Crystal record: AgReO4 (I-4)

AgReO4 was built from CuReO4 (I-4) by replacing Cu by Ag.

PBEsol: plane-wave DFT (VASP), gave the structure
HSE06: hybrid DFT (Quantum ESPRESSO), at the PBEsol geometry
MACE-MPA-0: machine-learned potential, relaxed for itself

Computing times, on virtual CPUs of a shared AMD EPYC server
Method | k-points | One run
PBEsol (VASP) | 6×6×6 | not given
r2SCAN (VASP) | 6×6×6 | not given
mBEEF (VASP) | 6×6×6 | not given
HSE06 (Quantum ESPRESSO) | 3×3×3 | 4.9 min on 12 CPUs
DD-r2SCANH (VASP) | 3×3×3 | not given
MACE-MPA-0 | n/a | under 1 s on 1 CPU
One run is the wall time to compute the 6-atom cell from scratch, at fixed geometry with those k-points, plus any analysis of its bands, orbitals and charges, which differs between methods. One run of DD-r2SCANH (VASP) leaves out the run for its permittivity.

The HSE06 k-mesh misses a band edge, which was reached by a step of 0.11 eV along the PBEsol bands. Spin-orbit coupling is left out of the properties listed below, though the crystal holds Re.

Property | Method and value
Band gap (eV) | PBEsol gives 2.86, HSE06 gives 4.29
Formation energy (eV/atom) | PBEsol gives −1.172, MACE-MPA-0 gives −1.427
Volume per atom (Å³) | PBEsol gives 29.76, MACE-MPA-0 gives 33.47
Mean static permittivity | PBEsol gives 3.5
Bulk modulus (GPa) | PBEsol gives 3, MACE-MPA-0 gives 12
Harmonic-mean electron mass (m_e) | PBEsol gives 2.208

In PBEsol the gap is nearly direct; the valence edge is mainly Ag d and O p; the conduction edge is mainly Re d and O p. The hybrid DD-r2SCANH in the program VASP disagrees on the band gap, giving 6.16 eV. r2SCAN in the program VASP disagrees on the harmonic-mean electron mass, giving 1.553 m_e. Local-orbital PBEsol in the program SIESTA has no result, as its relaxation didn't settle in 14 steps.

A sample of this composition has been made, with a cell that fits I41/a (Bura et al., 2026).

At 0 K, PBEsol finds a vibration that is very soft or unstable.

The crystal is tetragonal, I-4 (No. 82), with a = 6.233 Å, c = 9.192 Å. Its sites are O 8g (0.718, 0.072, 0.140); Ag 2a (0, 0, 0); Re 2d (1/2, 0, 1/4).